Relaxed structures: LaPdGa2Al4

In LaPdGa2Al4, a fraction x of the Pd atoms was replaced by Pt. Every composition used one cell of 16 atoms with 2 of these sites, and the atoms and the lattice relaxed.

LaPdGa2Al4 (P4/mmm), relaxed in PBEsol+SOC (our DFT code) (doubtful: the k-mesh, or the interpolation on it, may be too coarse):
{"group": "P4/mmm", "cell": {"a": 4.27, "c": 8.149}, "sites": [["Al", "4i", 0, 0.5, 0.33], ["Ga", "2h", 0.5, 0.5, 0.1476], ["La", "1a", 0, 0, 0], ["Pd", "1b", 0, 0, 0.5]]}

LaPdGa2Al4 (P4/mmm), relaxed in rMS-RPBEl (VASP) (doubtful: the k-mesh, or the interpolation on it, may be too coarse):
{"group": "P4/mmm", "cell": {"a": 4.312, "c": 8.219}, "sites": [["Al", "4i", 0, 0.5, 0.331], ["Ga", "2h", 0.5, 0.5, 0.1484], ["La", "1a", 0, 0, 0], ["Pd", "1b", 0, 0, 0.5]]}

La2PdPtGa4Al8 (I4/mmm), relaxed in PBEsol+SOC (our DFT code) (doubtful: the k-mesh, or the interpolation on it, may be too coarse):
{"group": "I4/mmm", "cell": {"a": 6.033, "c": 16.33}, "sites": [["Al", "16m", 0.2499, 0.2499, 0.4151], ["Ga", "8g", 0, 0.5, 0.1763], ["La", "4e", 0, 0, 0.2502], ["Pd", "2b", 0, 0, 0.5], ["Pt", "2a", 0, 0, 0]]}

LaPtGa2Al4 (P4/mmm), relaxed in r2SCAN (our DFT code):
{"group": "P4/mmm", "cell": {"a": 4.286, "c": 8.225}, "sites": [["Al", "4i", 0, 0.5, 0.3318], ["Ga", "2h", 0.5, 0.5, 0.1479], ["La", "1a", 0, 0, 0], ["Pt", "1b", 0, 0, 0.5]]}

LaPtGa2Al4 (P4/mmm), relaxed in PBEsol (VASP):
{"group": "P4/mmm", "cell": {"a": 4.266, "c": 8.175}, "sites": [["Al", "4i", 0, 0.5, 0.3305], ["Ga", "2h", 0.5, 0.5, 0.1471], ["La", "1a", 0, 0, 0], ["Pt", "1b", 0, 0, 0.5]]}

LaPtGa2Al4 (P4/mmm), relaxed in PBEsol+SOC (our DFT code):
{"group": "P4/mmm", "cell": {"a": 4.264, "c": 8.179}, "sites": [["Al", "4i", 0, 0.5, 0.3307], ["Ga", "2h", 0.5, 0.5, 0.1471], ["La", "1a", 0, 0, 0], ["Pt", "1b", 0, 0, 0.5]]}

LaPtGa2Al4 (P4/mmm), relaxed in rMS-RPBEl (VASP):
{"group": "P4/mmm", "cell": {"a": 4.303, "c": 8.249}, "sites": [["Al", "4i", 0, 0.5, 0.3318], ["Ga", "2h", 0.5, 0.5, 0.1481], ["La", "1a", 0, 0, 0], ["Pt", "1b", 0, 0, 0.5]]}

LaPtGa2Al4 (P4/mmm), relaxed in HSE06 (our DFT code):
{"group": "P4/mmm", "cell": {"a": 4.287, "c": 8.235}, "sites": [["Al", "4i", 0, 0.5, 0.3324], ["Ga", "2h", 0.5, 0.5, 0.1477], ["La", "1a", 0, 0, 0], ["Pt", "1b", 0, 0, 0.5]]}
